Relaxed structures: K2ThF6

In K2ThF6, one K atom in 12 was replaced by Rb or Ba. All runs used one cell of 54 atoms, in which the atoms and the lattice relaxed.

K2ThF6 (P-62m), relaxed in r2SCAN+D3(BJ)-ATM:
{"group": "P-62m", "cell": {"a": 6.531, "c": 3.808}, "sites": [["F", "3f", 0, 0.649, 0], ["F", "3g", 0, 0.2305, 0.5], ["K", "2d", "1/3", "2/3", 0.5], ["Th", "1a", 0, 0, 0]]}

Rb substituting for K in K2ThF6 (P-62m), 1 in 12, relaxed in r2SCAN:
{"group": "R3", "cell": {"a": 11.41, "c": 22.922}, "sites": [["F", "9b", 0.0986, 0.8818, 0.667], ["F", "9b", 0.0987, 0.8821, 0.4994], ["F", "9b", 0.1008, 0.8855, 0.8334], ["F", "9b", 0.1015, 0.8866, 0.0006], ["F", "9b", 0.1041, 0.8821, 0.3334], ["F", "9b", 0.1047, 0.8829, 0.1662], ["F", "9b", 0.1482, 0.4031, 0.9168], ["F", "9b", 0.1516, 0.4104, 0.0827], ["F", "9b", 0.1524, 0.4119, 0.2499], ["F", "9b", 0.1533, 0.4088, 0.7507], ["F", "9b", 0.1542, 0.4112, 0.4166], ["F", "9b", 0.1561, 0.4091, 0.5833], ["K", "3a", 0, 0, 0.0831], ["K", "3a", 0, 0, 0.4165], ["K", "3a", 0, 0, 0.5834], ["K", "3a", 0, 0, 0.7504], ["K", "3a", 0, 0, 0.9168], ["K", "9b", 0.0004, 0.665, 0.9166], ["K", "9b", 0.0015, 0.6674, 0.0833], ["Rb", "3a", 0, 0, 0.2499], ["Th", "9b", 0.0002, 0.3364, 0.3335], ["Th", "9b", 0.0033, 0.3339, 0.4999]]}

Rb substituting for K in K2ThF6 (P-62m), 1 in 12, relaxed in PBEsol:
{"group": "R3", "cell": {"a": 11.397, "c": 22.807}, "sites": [["F", "9b", 0.1001, 0.8826, 0.0003], ["F", "9b", 0.1002, 0.8828, 0.8328], ["F", "9b", 0.1022, 0.8863, 0.1667], ["F", "9b", 0.1029, 0.8873, 0.334], ["F", "9b", 0.1051, 0.8829, 0.6666], ["F", "9b", 0.1057, 0.8836, 0.4997], ["F", "9b", 0.1483, 0.4033, 0.2501], ["F", "9b", 0.1514, 0.4102, 0.4161], ["F", "9b", 0.1522, 0.4117, 0.5832], ["F", "9b", 0.1529, 0.4087, 0.084], ["F", "9b", 0.1538, 0.411, 0.75], ["F", "9b", 0.1557, 0.409, 0.9167], ["K", "3a", 0, 0, 0.0839], ["K", "3a", 0, 0, 0.25], ["K", "3a", 0, 0, 0.4161], ["K", "3a", 0, 0, 0.7501], ["K", "3a", 0, 0, 0.9169], ["K", "9b", 0.0001, 0.6649, 0.2499], ["K", "9b", 0.0013, 0.6673, 0.4166], ["Rb", "3a", 0, 0, 0.5832], ["Th", "9b", 0.0002, 0.3361, 0.6668], ["Th", "9b", 0.003, 0.3339, 0.8332]]}

Rb substituting for K in K2ThF6 (P-62m), 1 in 12, relaxed in r2SCAN+D3(BJ)-ATM:
{"group": "R3", "cell": {"a": 11.359, "c": 22.862}, "sites": [["F", "9b", 0.0975, 0.8813, 0.0003], ["F", "9b", 0.0976, 0.8816, 0.8328], ["F", "9b", 0.0997, 0.8849, 0.1667], ["F", "9b", 0.1005, 0.886, 0.334], ["F", "9b", 0.1031, 0.8816, 0.6667], ["F", "9b", 0.1037, 0.8824, 0.4995], ["F", "9b", 0.1486, 0.4032, 0.2501], ["F", "9b", 0.152, 0.4106, 0.416], ["F", "9b", 0.1528, 0.412, 0.5832], ["F", "9b", 0.1537, 0.409, 0.084], ["F", "9b", 0.1547, 0.4114, 0.75], ["F", "9b", 0.1566, 0.4094, 0.9167], ["K", "3a", 0, 0, 0.0837], ["K", "3a", 0, 0, 0.2501], ["K", "3a", 0, 0, 0.4166], ["K", "3a", 0, 0, 0.7498], ["K", "3a", 0, 0, 0.9167], ["K", "9b", 0.0004, 0.665, 0.2499], ["K", "9b", 0.0015, 0.6674, 0.4166], ["Rb", "3a", 0, 0, 0.5832], ["Th", "9b", 0.0002, 0.3365, 0.6668], ["Th", "9b", 0.0033, 0.3339, 0.8332]]}

Ba substituting for K in K2ThF6 (P-62m), 1 in 12, spin-polarized, relaxed in r2SCAN:
{"group": "R3", "cell": {"a": 11.401, "c": 23.004}, "sites": [["Ba", "3a", 0, 0, 0.5832], ["F", "9b", 0.0976, 0.8819, 0.3337], ["F", "9b", 0.098, 0.8918, 0.5027], ["F", "9b", 0.0983, 0.8939, 0.6645], ["F", "9b", 0.0988, 0.8845, 0.1654], ["F", "9b", 0.0998, 0.8816, 0.8342], ["F", "9b", 0.1008, 0.8822, 0.9995], ["F", "9b", 0.1504, 0.4057, 0.5835], ["F", "9b", 0.1529, 0.4075, 0.7486], ["F", "9b", 0.153, 0.4128, 0.9167], ["F", "9b", 0.1538, 0.4105, 0.0834], ["F", "9b", 0.1538, 0.4083, 0.4181], ["F", "9b", 0.1588, 0.4077, 0.2497], ["K", "3a", 0, 0, 0.0824], ["K", "3a", 0, 0, 0.2483], ["K", "3a", 0, 0, 0.4122], ["K", "3a", 0, 0, 0.7553], ["K", "3a", 0, 0, 0.9181], ["K", "9b", 0.0011, 0.6677, 0.0834], ["K", "9b", 0.0017, 0.6603, 0.5834], ["Th", "9b", 0.0007, 0.3309, 0.3337], ["Th", "9b", 0.0024, 0.3354, 0.833]]}

Ba substituting for K in K2ThF6 (P-62m), 1 in 12, spin-polarized, relaxed in PBEsol:
{"group": "R3", "cell": {"a": 11.38, "c": 22.893}, "sites": [["Ba", "3a", 0, 0, 0.5833], ["F", "9b", 0.0986, 0.8819, 0.3338], ["F", "9b", 0.0988, 0.8938, 0.503], ["F", "9b", 0.0995, 0.8967, 0.6644], ["F", "9b", 0.1003, 0.8855, 0.1651], ["F", "9b", 0.1022, 0.8831, 0.8344], ["F", "9b", 0.1033, 0.8835, 0.9993], ["F", "9b", 0.1498, 0.4044, 0.5837], ["F", "9b", 0.1519, 0.413, 0.9167], ["F", "9b", 0.1519, 0.4065, 0.7484], ["F", "9b", 0.1535, 0.4106, 0.0832], ["F", "9b", 0.154, 0.4076, 0.4185], ["F", "9b", 0.1598, 0.4081, 0.2496], ["K", "3a", 0, 0, 0.0823], ["K", "3a", 0, 0, 0.2479], ["K", "3a", 0, 0, 0.412], ["K", "3a", 0, 0, 0.7555], ["K", "3a", 0, 0, 0.9183], ["K", "9b", 0.0003, 0.6652, 0.7501], ["K", "9b", 0.0016, 0.6591, 0.5834], ["Th", "9b", 0.0006, 0.3319, 0.1664], ["Th", "9b", 0.0017, 0.3369, 0.0003]]}

Ba substituting for K in K2ThF6 (P-62m), 1 in 12, spin-polarized, relaxed in r2SCAN+D3(BJ)-ATM:
{"group": "R3", "cell": {"a": 11.353, "c": 22.939}, "sites": [["Ba", "3a", 0, 0, 0.5832], ["F", "9b", 0.0967, 0.8815, 0.3337], ["F", "9b", 0.0972, 0.8908, 0.5026], ["F", "9b", 0.0974, 0.8927, 0.6645], ["F", "9b", 0.0978, 0.8841, 0.1654], ["F", "9b", 0.0985, 0.8809, 0.8341], ["F", "9b", 0.0995, 0.8813, 0.9996], ["F", "9b", 0.151, 0.4064, 0.5835], ["F", "9b", 0.1535, 0.408, 0.7486], ["F", "9b", 0.1537, 0.4129, 0.9167], ["F", "9b", 0.1541, 0.4088, 0.418], ["F", "9b", 0.1543, 0.4108, 0.0835], ["F", "9b", 0.1587, 0.4077, 0.2497], ["K", "3a", 0, 0, 0.0824], ["K", "3a", 0, 0, 0.2484], ["K", "3a", 0, 0, 0.4123], ["K", "3a", 0, 0, 0.7552], ["K", "3a", 0, 0, 0.9181], ["K", "9b", 0.001, 0.6674, 0.0834], ["K", "9b", 0.0018, 0.6607, 0.5834], ["Th", "9b", 0.0003, 0.3307, 0.3337], ["Th", "9b", 0.0027, 0.3353, 0.833]]}
